Relaxed structures: InSnCu2

The In and Sn atoms of InSnCu2 were arranged in different patterns on the sites that they share. All patterns used one cell of 16 atoms with 8 of these sites, and the atoms and the lattice relaxed.

InSnCu2 (P-3m1), P-3m1 order with 50% unlike pairs, relaxed in r2SCAN (our DFT code):
{"group": "P-3m1", "cell": {"a": 4.104, "c": 10.131}, "sites": [["Cu", "1a", 0, 0, 0], ["Cu", "1b", 0, 0, 0.5], ["Cu", "2c", 0, 0, 0.2507], ["In", "2d", "1/3", "2/3", 0.1242], ["Sn", "2d", "1/3", "2/3", 0.627]]}

InSnCu2 (P-3m1), P-3m1 order with 50% unlike pairs, relaxed in PBEsol (VASP):
{"group": "P-3m1", "cell": {"a": 4.081, "c": 10.089}, "sites": [["Cu", "1a", 0, 0, 0], ["Cu", "1b", 0, 0, 0.5], ["Cu", "2c", 0, 0, 0.2495], ["In", "2d", "1/3", "2/3", 0.3761], ["Sn", "2d", "1/3", "2/3", 0.873]]}

InSnCu2 (P-3m1), P-3m1 order with 50% unlike pairs, relaxed in LDA (our DFT code):
{"group": "P-3m1", "cell": {"a": 4.032, "c": 9.948}, "sites": [["Cu", "1a", 0, 0, 0], ["Cu", "1b", 0, 0, 0.5], ["Cu", "2c", 0, 0, 0.2498], ["In", "2d", "1/3", "2/3", 0.3765], ["Sn", "2d", "1/3", "2/3", 0.8726]]}

InSnCu2 (P-6m2), relaxed in r2SCAN (our DFT code):
{"group": "P-6m2", "cell": {"a": 4.106, "c": 5.057}, "sites": [["Cu", "2g", 0, 0, 0.2484], ["In", "1f", "2/3", "1/3", 0.5], ["Sn", "1c", "1/3", "2/3", 0]]}

InSnCu2 (P-6m2), relaxed in LDA (our DFT code):
{"group": "P-6m2", "cell": {"a": 4.033, "c": 4.965}, "sites": [["Cu", "2g", 0, 0, 0.2489], ["In", "1f", "2/3", "1/3", 0.5], ["Sn", "1c", "1/3", "2/3", 0]]}

InSnCu2 (P-3m1), P-3m1 order with 75% unlike pairs, relaxed in r2SCAN (our DFT code):
{"group": "P-3m1", "cell": {"a": 4.114, "c": 20.161}, "sites": [["Cu", "1a", 0, 0, 0], ["Cu", "1b", 0, 0, 0.5], ["Cu", "2c", 0, 0, 0.1255], ["Cu", "2c", 0, 0, 0.2496], ["Cu", "2c", 0, 0, 0.3753], ["In", "2d", "1/3", "2/3", 0.0629], ["In", "2d", "1/3", "2/3", 0.312], ["Sn", "2d", "1/3", "2/3", 0.5632], ["Sn", "2d", "1/3", "2/3", 0.8133]]}

InSnCu2 (P-3m1), P-3m1 order with 75% unlike pairs, relaxed in PBEsol (VASP):
{"group": "P-3m1", "cell": {"a": 4.092, "c": 20.057}, "sites": [["Cu", "1a", 0, 0, 0], ["Cu", "1b", 0, 0, 0.5], ["Cu", "2c", 0, 0, 0.1253], ["Cu", "2c", 0, 0, 0.2495], ["Cu", "2c", 0, 0, 0.3752], ["In", "2d", "1/3", "2/3", 0.0627], ["In", "2d", "1/3", "2/3", 0.3119], ["Sn", "2d", "1/3", "2/3", 0.5634], ["Sn", "2d", "1/3", "2/3", 0.8134]]}

InSnCu2 (P-3m1), P-3m1 order with 75% unlike pairs, relaxed in LDA (our DFT code):
{"group": "P-3m1", "cell": {"a": 4.04, "c": 19.814}, "sites": [["Cu", "1a", 0, 0, 0], ["Cu", "1b", 0, 0, 0.5], ["Cu", "2c", 0, 0, 0.1252], ["Cu", "2c", 0, 0, 0.2495], ["Cu", "2c", 0, 0, 0.3751], ["In", "2d", "1/3", "2/3", 0.0623], ["In", "2d", "1/3", "2/3", 0.3118], ["Sn", "2d", "1/3", "2/3", 0.5635], ["Sn", "2d", "1/3", "2/3", 0.8134]]}

InSnCu2 (P-3m1), P-3m1 order with 25% unlike pairs, relaxed in r2SCAN (our DFT code):
{"group": "P-3m1", "cell": {"a": 4.12, "c": 20.14}, "sites": [["Cu", "1a", 0, 0, 0], ["Cu", "1b", 0, 0, 0.5], ["Cu", "2c", 0, 0, 0.1247], ["Cu", "2c", 0, 0, 0.2503], ["Cu", "2c", 0, 0, 0.3749], ["In", "2d", "1/3", "2/3", 0.1863], ["In", "2d", "1/3", "2/3", 0.938], ["Sn", "2d", "1/3", "2/3", 0.4368], ["Sn", "2d", "1/3", "2/3", 0.6894]]}

InSnCu2 (P-3m1), P-3m1 order with 25% unlike pairs, relaxed in PBEsol (VASP):
{"group": "P-3m1", "cell": {"a": 4.1, "c": 20.031}, "sites": [["Cu", "1a", 0, 0, 0], ["Cu", "1b", 0, 0, 0.5], ["Cu", "2c", 0, 0, 0.1247], ["Cu", "2c", 0, 0, 0.2501], ["Cu", "2c", 0, 0, 0.3749], ["In", "2d", "1/3", "2/3", 0.1863], ["In", "2d", "1/3", "2/3", 0.938], ["Sn", "2d", "1/3", "2/3", 0.4369], ["Sn", "2d", "1/3", "2/3", 0.6892]]}

InSnCu2 (P-3m1), P-3m1 order with 25% unlike pairs, relaxed in LDA (our DFT code):
{"group": "P-3m1", "cell": {"a": 4.049, "c": 19.776}, "sites": [["Cu", "1a", 0, 0, 0], ["Cu", "1b", 0, 0, 0.5], ["Cu", "2c", 0, 0, 0.1245], ["Cu", "2c", 0, 0, 0.2498], ["Cu", "2c", 0, 0, 0.3747], ["In", "2d", "1/3", "2/3", 0.1858], ["In", "2d", "1/3", "2/3", 0.9381], ["Sn", "2d", "1/3", "2/3", 0.4368], ["Sn", "2d", "1/3", "2/3", 0.6898]]}
